Relaxed structures: YScInN3

One point defect at a time was put into YScInN3: In-on-Sc antisite (site 1 of 2); In vacancy (site 2 of 2). The perfect cell has 36 atoms. Its lattice was held, and the atoms relaxed.

YScInN3 (P3m1), relaxed in PBEsol:
{"group": "P3m1", "cell": {"a": 3.322, "c": 15.871}, "sites": [["In", "1a", 0, 0, 0.0009], ["In", "1c", "2/3", "1/3", 0.6603], ["N", "1a", 0, 0, 0.2598], ["N", "1a", 0, 0, 0.7439], ["N", "1b", "1/3", "2/3", 0.0843], ["N", "1b", "1/3", "2/3", 0.5746], ["N", "1c", "2/3", "1/3", 0.4189], ["N", "1c", "2/3", "1/3", 0.9157], ["Sc", "1a", 0, 0, 0.4996], ["Sc", "1b", "1/3", "2/3", 0.3405], ["Y", "1b", "1/3", "2/3", 0.8306], ["Y", "1c", "2/3", "1/3", 0.1708]]}

A neutral In-on-Sc antisite (site 1 of 2) in YScInN3 (P3m1), 36-atom cell, relaxed in PBEsol:
{"group": "P31m", "cell": {"a": 5.754, "c": 15.871}, "sites": [["In", "1a", 0, 0, 0.505], ["In", "1a", 0, 0, 0.9991], ["In", "2b", "1/3", "2/3", 0.999], ["In", "3c", 0, 0.6685, 0.3382], ["N", "1a", 0, 0, 0.2552], ["N", "1a", 0, 0, 0.7397], ["N", "2b", "1/3", "2/3", 0.2547], ["N", "2b", "1/3", "2/3", 0.7417], ["N", "3c", 0, 0.3332, 0.9158], ["N", "3c", 0, 0.3374, 0.423], ["N", "3c", 0, 0.6537, 0.5836], ["N", "3c", 0, 0.6667, 0.0837], ["Sc", "2b", "1/3", "2/3", 0.4999], ["Sc", "3c", 0, 0.3348, 0.6607], ["Y", "3c", 0, 0.3337, 0.1686], ["Y", "3c", 0, 0.6666, 0.8298]]}

A neutral In vacancy (site 2 of 2) in YScInN3 (P3m1), 36-atom cell, spin-polarized, relaxed in PBEsol:
{"group": "P31m", "cell": {"a": 5.754, "c": 15.871}, "sites": [["In", "2b", "1/3", "2/3", 0.3412], ["In", "3c", 0, 0.336, 0.0005], ["N", "1a", 0, 0, 0.0829], ["N", "1a", 0, 0, 0.5811], ["N", "2b", "1/3", "2/3", 0.0835], ["N", "2b", "1/3", "2/3", 0.5839], ["N", "3c", 0, 0.3333, 0.7398], ["N", "3c", 0, 0.3498, 0.2529], ["N", "3c", 0, 0.6475, 0.4306], ["N", "3c", 0, 0.667, 0.915], ["Sc", "3c", 0, 0.3217, 0.4946], ["Sc", "3c", 0, 0.6635, 0.6565], ["Y", "1a", 0, 0, 0.8278], ["Y", "2b", "1/3", "2/3", 0.828], ["Y", "3c", 0, 0.6735, 0.1753]]}
